Relaxed structures: K2PbSSe

In K2PbSSe, a fraction x of the Se atoms was replaced by Te. Every composition used one cell of 10 atoms with 2 of these sites, and the atoms and the lattice relaxed.

K2PbSSe (P21/m), relaxed in r2SCAN:
{"group": "P2_1/m", "cell": {"a": 9.072, "b": 4.357, "c": 9.488, "beta": 103.2}, "sites": [["K", "2e", 0.1369, 0.75, 0.3984], ["K", "2e", 0.2949, 0.75, 0.9019], ["Pb", "2e", 0.4913, 0.25, 0.6415], ["S", "2e", 0.2122, 0.25, 0.6556], ["Se", "2e", 0.3638, 0.25, 0.1792]]}

K4Pb2S2TeSe (Pm), relaxed in PBEsol:
{"group": "Pm", "cell": {"a": 9.076, "b": 4.395, "c": 9.532, "beta": 104.27}, "sites": [["K", "1a", 0.7057, 0, 0.1158], ["K", "1a", 0.8625, 0, 0.6012], ["K", "1b", 0.1321, 0.5, 0.4058], ["K", "1b", 0.2949, 0.5, 0.8974], ["Pb", "1a", 0.484, 0, 0.6254], ["Pb", "1b", 0.5026, 0.5, 0.3542], ["S", "1a", 0.211, 0, 0.6543], ["S", "1b", 0.785, 0.5, 0.3515], ["Se", "1a", 0.3637, 0, 0.1752], ["Te", "1b", 0.6585, 0.5, 0.8193]]}

K2PbSTe (P21/m), relaxed in PBEsol:
{"group": "P2_1/m", "cell": {"a": 9.084, "b": 4.473, "c": 9.647, "beta": 104.31}, "sites": [["K", "2e", 0.1348, 0.75, 0.4032], ["K", "2e", 0.2903, 0.75, 0.8827], ["Pb", "2e", 0.4891, 0.25, 0.6306], ["S", "2e", 0.2128, 0.25, 0.6496], ["Te", "2e", 0.3408, 0.25, 0.1783]]}
